Relaxed structures: TiSiO4

In TiSiO4, a fraction x of the Ti atoms was replaced by Sn. Every composition used one cell of 12 atoms with 2 of these sites, and the atoms and the lattice relaxed.

TiSnSi2O8 (P3), relaxed in PBEsol (GPAW):
{"group": "P3", "cell": {"a": 5.332, "c": 9.433}, "sites": [["O", "1a", 0, 0, 0.7744], ["O", "1c", "2/3", "1/3", 0.2311], ["O", "3d", 0.3334, 0.1651, 0.0021], ["O", "3d", 0.3486, 0.3228, 0.4959], ["Si", "1a", 0, 0, 0.9463], ["Si", "1c", "2/3", "1/3", 0.0585], ["Sn", "1a", 0, 0, 0.5725], ["Ti", "1c", "2/3", "1/3", 0.4233]]}

SnSiO4 (P321), unstable to distortion according to a learned potential, relaxed in PBE (CP2K):
{"group": "P321", "cell": {"a": 5.343, "c": 9.682}, "sites": [["O", "2d", "1/3", "2/3", 0.2215], ["O", "3e", 0, 0.5006, 0], ["O", "3f", 0, 0.6799, 0.5], ["Si", "2d", "1/3", "2/3", 0.0543], ["Sn", "2d", "1/3", "2/3", 0.4211]]}
